Relaxed structures: Pd7Cu3

One point defect at a time was put into Pd7Cu3: Pd vacancy (site 1 of 4); O interstitial; H interstitial. The perfect cell has 30 atoms. Its lattice was held, and the atoms relaxed.

Pd7Cu3 (C2/m), relaxed in r2SCAN:
{"group": "C2/m", "cell": {"a": 13.862, "b": 3.814, "c": 5.397, "beta": 101.66}, "sites": [["Cu", "2c", 0, 0, 0.5], ["Cu", "4i", 0.2003, 0, 0.1007], ["Pd", "2a", 0, 0, 0], ["Pd", "4i", 0.0987, 0.5, 0.3042], ["Pd", "4i", 0.1038, 0.5, 0.8065], ["Pd", "4i", 0.2012, 0, 0.608]]}

Pd7Cu3 (C2/m), relaxed in PBEsol:
{"group": "C2/m", "cell": {"a": 13.757, "b": 3.789, "c": 5.359, "beta": 101.72}, "sites": [["Cu", "2c", 0, 0, 0.5], ["Cu", "4i", 0.2003, 0, 0.1004], ["Pd", "2a", 0, 0, 0], ["Pd", "4i", 0.0989, 0.5, 0.3035], ["Pd", "4i", 0.1034, 0.5, 0.8054], ["Pd", "4i", 0.2011, 0, 0.6069]]}

Pd7Cu3 (C2/m), relaxed in r2SCAN+D3(BJ):
{"group": "C2/m", "cell": {"a": 13.772, "b": 3.79, "c": 5.363, "beta": 101.7}, "sites": [["Cu", "2c", 0, 0, 0.5], ["Cu", "4i", 0.2003, 0, 0.1007], ["Pd", "2a", 0, 0, 0], ["Pd", "4i", 0.0987, 0.5, 0.3044], ["Pd", "4i", 0.1039, 0.5, 0.8067], ["Pd", "4i", 0.2013, 0, 0.6081]]}

A neutral Pd vacancy (site 1 of 4) in Pd7Cu3 (C2/m), 30-atom cell, relaxed in r2SCAN:
{"group": "P-1", "cell": {"a": 6.609, "b": 7.189, "c": 9.345, "alpha": 95.97, "beta": 90.03, "gamma": 108.2}, "sites": [["Cu", "1b", 0, 0, 0.5], ["Cu", "2i", 0.1314, 0.4024, 0.0334], ["Cu", "2i", 0.1945, 0.6001, 0.2987], ["Cu", "2i", 0.3389, 0.998, 0.8332], ["Cu", "2i", 0.4633, 0.3987, 0.3655], ["Pd", "2i", 0.0647, 0.2043, 0.2589], ["Pd", "2i", 0.0726, 0.1913, 0.7747], ["Pd", "2i", 0.1385, 0.3995, 0.5302], ["Pd", "2i", 0.1994, 0.5946, 0.8023], ["Pd", "2i", 0.2573, 0.7983, 0.0631], ["Pd", "2i", 0.2661, 0.8023, 0.5692], ["Pd", "2i", 0.3276, 0.0004, 0.3322], ["Pd", "2i", 0.3887, 0.1927, 0.0928], ["Pd", "2i", 0.4061, 0.2072, 0.601], ["Pd", "2i", 0.4788, 0.4038, 0.8653]]}

A neutral Pd vacancy (site 1 of 4) in Pd7Cu3 (C2/m), 30-atom cell, relaxed in PBEsol:
{"group": "P-1", "cell": {"a": 6.563, "b": 7.135, "c": 9.281, "alpha": 95.95, "beta": 90.01, "gamma": 108.25}, "sites": [["Cu", "1b", 0, 0, 0.5], ["Cu", "2i", 0.1315, 0.4018, 0.0333], ["Cu", "2i", 0.1948, 0.6001, 0.2987], ["Cu", "2i", 0.3383, 0.9983, 0.8335], ["Cu", "2i", 0.4634, 0.399, 0.3655], ["Pd", "2i", 0.0644, 0.2038, 0.2593], ["Pd", "2i", 0.0721, 0.1919, 0.7741], ["Pd", "2i", 0.1377, 0.3992, 0.5305], ["Pd", "2i", 0.2, 0.5953, 0.8021], ["Pd", "2i", 0.2577, 0.7985, 0.0633], ["Pd", "2i", 0.2664, 0.8021, 0.569], ["Pd", "2i", 0.3278, 0.0004, 0.3322], ["Pd", "2i", 0.3892, 0.1932, 0.0935], ["Pd", "2i", 0.4055, 0.2066, 0.601], ["Pd", "2i", 0.4775, 0.403, 0.8656]]}

A neutral Pd vacancy (site 1 of 4) in Pd7Cu3 (C2/m), 30-atom cell, relaxed in r2SCAN+D3(BJ):
{"group": "P-1", "cell": {"a": 6.567, "b": 7.142, "c": 9.286, "alpha": 95.95, "beta": 90.02, "gamma": 108.23}, "sites": [["Cu", "1b", 0, 0, 0.5], ["Cu", "2i", 0.131, 0.4023, 0.0334], ["Cu", "2i", 0.1938, 0.6003, 0.2987], ["Cu", "2i", 0.3392, 0.9977, 0.8333], ["Cu", "2i", 0.4628, 0.3988, 0.3655], ["Pd", "2i", 0.064, 0.2044, 0.2584], ["Pd", "2i", 0.0732, 0.1908, 0.7756], ["Pd", "2i", 0.1384, 0.3991, 0.5302], ["Pd", "2i", 0.2004, 0.5943, 0.8022], ["Pd", "2i", 0.2567, 0.7985, 0.0627], ["Pd", "2i", 0.2663, 0.8022, 0.5692], ["Pd", "2i", 0.3271, 0.0004, 0.3321], ["Pd", "2i", 0.3872, 0.1923, 0.0922], ["Pd", "2i", 0.4062, 0.2072, 0.601], ["Pd", "2i", 0.4798, 0.404, 0.8652]]}

A neutral O interstitial in Pd7Cu3 (C2/m), 30-atom cell, relaxed in r2SCAN:
31
Lattice="1.1313 3.8142 -5.2772 -6.9307 -1.9071 -0.0531 -1.1313 7.6283 5.2772" pbc="T T T"
Pd -4.831 3.997 -3.738
O -4.659 1.909 -3.639
Pd -2.122 3.822 -3.231
Cu 0.464 3.854 -2.642
Pd -3.69 5.757 -2.072
Pd -3.561 1.91 -1.876
Pd -0.95 1.915 -1.653
Pd -1.034 5.752 -1.667
Pd -5.248 0.005 -1.056
Pd -5.259 3.839 -1.074
Pd -5.297 7.596 -1.066
Cu -2.643 -0.061 -0.524
Cu -2.642 3.891 -0.546
Cu -2.668 7.609 -0.537
Pd -0.02 3.871 -0.047
Pd -0.016 7.581 -0.042
Cu -4.16 9.504 0.443
Cu -4.264 5.702 0.501
Cu -4.301 1.947 0.559
Pd -1.709 1.936 0.929
Pd -1.668 5.735 1.001
Pd -1.647 9.492 1.004
Pd -5.914 3.817 1.559
Pd -5.931 7.44 1.563
Pd -3.242 3.828 2.036
Pd -3.24 7.606 2.077
Cu -0.596 3.855 2.613
Cu -0.585 7.568 2.629
Pd -4.827 5.675 3.203
Pd -2.178 5.686 3.657
Pd -1.171 7.619 5.191

A neutral O interstitial in Pd7Cu3 (C2/m), 30-atom cell, relaxed in PBEsol:
31
Lattice="1.1256 3.7887 -5.2391 -6.8784 -1.8943 -0.0491 -1.1256 7.5774 5.2391" pbc="T T T"
Pd -4.782 3.964 -3.704
O -4.626 1.895 -3.633
Pd -2.105 3.796 -3.202
Cu 0.463 3.824 -2.612
Pd -3.664 5.718 -2.061
Pd -3.548 1.898 -1.884
Pd -0.96 1.903 -1.629
Pd -1.032 5.71 -1.641
Pd -5.218 0.004 -1.053
Pd -5.228 3.811 -1.068
Pd -5.26 7.55 -1.059
Cu -2.626 -0.051 -0.522
Cu -2.626 3.855 -0.537
Cu -2.645 7.559 -0.532
Pd -0.021 3.839 -0.04
Pd -0.015 7.535 -0.038
Cu -4.118 9.444 0.433
Cu -4.262 1.932 0.548
Cu -4.23 5.662 0.496
Pd -1.683 1.919 0.945
Pd -1.651 5.695 1.002
Pd -1.624 9.435 1.008
Pd -5.868 3.79 1.547
Pd -5.876 7.398 1.552
Pd -3.216 3.799 2.03
Pd -3.214 7.56 2.064
Cu -0.592 3.826 2.6
Cu -0.581 7.523 2.61
Pd -4.791 5.639 3.168
Pd -2.166 5.65 3.635
Pd -1.168 7.571 5.153

A neutral O interstitial in Pd7Cu3 (C2/m), 30-atom cell, relaxed in r2SCAN+D3(BJ):
31
Lattice="1.1259 3.7904 -5.2432 -6.8856 -1.8952 -0.0503 -1.1259 7.5807 5.2432" pbc="T T T"
Pd -4.802 3.972 -3.711
O -4.62 1.897 -3.609
Pd -2.111 3.795 -3.21
Cu 0.463 3.83 -2.627
Pd -3.667 5.721 -2.057
Pd -3.535 1.898 -1.856
Pd -1.026 5.715 -1.658
Pd -0.941 1.903 -1.643
Pd -5.225 3.812 -1.066
Pd -5.262 7.55 -1.054
Pd -5.213 0.006 -1.046
Cu -2.625 -0.063 -0.52
Cu -2.625 3.869 -0.541
Cu -2.65 7.562 -0.534
Pd -0.021 3.847 -0.048
Pd -0.015 7.533 -0.043
Cu -4.131 9.445 0.44
Cu -4.237 5.666 0.499
Cu -4.275 1.935 0.559
Pd -1.699 1.922 0.921
Pd -1.658 5.702 0.995
Pd -1.634 9.433 0.998
Pd -5.878 3.794 1.552
Pd -5.894 7.394 1.556
Pd -3.221 3.804 2.023
Pd -3.223 7.562 2.064
Cu -0.594 3.831 2.596
Cu -0.582 7.521 2.612
Pd -4.796 5.64 3.182
Pd -2.164 5.651 3.633
Pd -1.164 7.572 5.158

A neutral H interstitial in Pd7Cu3 (C2/m), 30-atom cell, relaxed in r2SCAN:
{"group": "P-1", "cell": {"a": 6.609, "b": 7.189, "c": 9.345, "alpha": 95.97, "beta": 90.03, "gamma": 108.2}, "sites": [["Cu", "1g", 0, 0.5, 0.5], ["Cu", "2i", 0.1338, 0.9003, 0.033], ["Cu", "2i", 0.1975, 0.0987, 0.2994], ["Cu", "2i", 0.3332, 0.4996, 0.8343], ["Cu", "2i", 0.4666, 0.9001, 0.3654], ["H", "1h", 0.5, 0.5, 0.5], ["Pd", "1c", 0, 0.5, 0], ["Pd", "2i", 0.0705, 0.6976, 0.7657], ["Pd", "2i", 0.0726, 0.7089, 0.2644], ["Pd", "2i", 0.1398, 0.9028, 0.5309], ["Pd", "2i", 0.1944, 0.0961, 0.8028], ["Pd", "2i", 0.2602, 0.2917, 0.0669], ["Pd", "2i", 0.2612, 0.3006, 0.5698], ["Pd", "2i", 0.3305, 0.4999, 0.3308], ["Pd", "2i", 0.4025, 0.6975, 0.0968], ["Pd", "2i", 0.406, 0.7107, 0.6001], ["Pd", "2i", 0.4741, 0.9036, 0.8647]]}

A neutral H interstitial in Pd7Cu3 (C2/m), 30-atom cell, relaxed in PBEsol:
{"group": "P-1", "cell": {"a": 6.563, "b": 7.135, "c": 9.281, "alpha": 95.95, "beta": 90.01, "gamma": 108.25}, "sites": [["Cu", "1g", 0, 0.5, 0.5], ["Cu", "2i", 0.1336, 0.9004, 0.0331], ["Cu", "2i", 0.1977, 0.0986, 0.2993], ["Cu", "2i", 0.3333, 0.4997, 0.8343], ["Cu", "2i", 0.4663, 0.9003, 0.3657], ["H", "1h", 0.5, 0.5, 0.5], ["Pd", "1c", 0, 0.5, 0], ["Pd", "2i", 0.0699, 0.6979, 0.766], ["Pd", "2i", 0.0716, 0.7079, 0.2647], ["Pd", "2i", 0.1389, 0.9022, 0.5312], ["Pd", "2i", 0.1953, 0.0965, 0.8026], ["Pd", "2i", 0.2611, 0.2926, 0.0667], ["Pd", "2i", 0.2615, 0.2998, 0.5695], ["Pd", "2i", 0.3303, 0.4999, 0.3307], ["Pd", "2i", 0.4021, 0.6979, 0.0973], ["Pd", "2i", 0.405, 0.7099, 0.6005], ["Pd", "2i", 0.4732, 0.9031, 0.8651]]}

A neutral H interstitial in Pd7Cu3 (C2/m), 30-atom cell, relaxed in r2SCAN+D3(BJ):
{"group": "P-1", "cell": {"a": 6.567, "b": 7.142, "c": 9.286, "alpha": 95.95, "beta": 90.02, "gamma": 108.23}, "sites": [["Cu", "1g", 0, 0.5, 0.5], ["Cu", "2i", 0.1338, 0.9003, 0.0329], ["Cu", "2i", 0.1975, 0.0988, 0.2995], ["Cu", "2i", 0.3333, 0.4996, 0.8342], ["Cu", "2i", 0.4666, 0.9001, 0.3654], ["H", "1h", 0.5, 0.5, 0.5], ["Pd", "1c", 0, 0.5, 0], ["Pd", "2i", 0.0706, 0.6975, 0.7656], ["Pd", "2i", 0.0728, 0.709, 0.2643], ["Pd", "2i", 0.1398, 0.9028, 0.5308], ["Pd", "2i", 0.1944, 0.0961, 0.8028], ["Pd", "2i", 0.26, 0.2916, 0.067], ["Pd", "2i", 0.261, 0.3006, 0.5699], ["Pd", "2i", 0.3304, 0.4999, 0.3308], ["Pd", "2i", 0.4026, 0.6974, 0.0968], ["Pd", "2i", 0.4062, 0.7108, 0.6001], ["Pd", "2i", 0.4742, 0.9036, 0.8647]]}
